Relaxed structures: CuTiSn

In CuTiSn, every Ti atom was replaced by Zr, Hf or Ta. Each began in the structure of CuTiSn, and the atoms and the lattice relaxed within its symmetry.

CuTiSn (P63mc), relaxed in r2SCAN:
{"group": "P6_3mc", "cell": {"a": 4.369, "c": 6.09}, "sites": [["Cu", "2b", "1/3", "2/3", 0.2064], ["Sn", "2b", "1/3", "2/3", 0.762], ["Ti", "2a", 0, 0, 0.0055]]}

CuTaSn (P63/mmc), relaxed in PBEsol:
{"group": "P6_3/mmc", "cell": {"a": 4.485, "c": 5.699}, "sites": [["Cu", "2d", "1/3", "2/3", 0.75], ["Sn", "2c", "1/3", "2/3", 0.25], ["Ta", "2a", 0, 0, 0]]}

CuHfSn (P63mc), held on the lattice of CuTiSn, relaxed in r2SCAN:
{"group": "P6_3mc", "cell": {"a": 4.369, "c": 6.09}, "sites": [["Cu", "2b", "1/3", "2/3", 0.2146], ["Hf", "2a", 0, 0, 0.0016], ["Sn", "2b", "1/3", "2/3", 0.7577]]}

CuHfSn (P63mc), held on the lattice of CuTiSn, relaxed in PBEsol:
{"group": "P6_3mc", "cell": {"a": 4.354, "c": 5.979}, "sites": [["Cu", "2b", "1/3", "2/3", 0.2209], ["Hf", "2a", 0, 0, 0.499], ["Sn", "2b", "1/3", "2/3", 0.754]]}
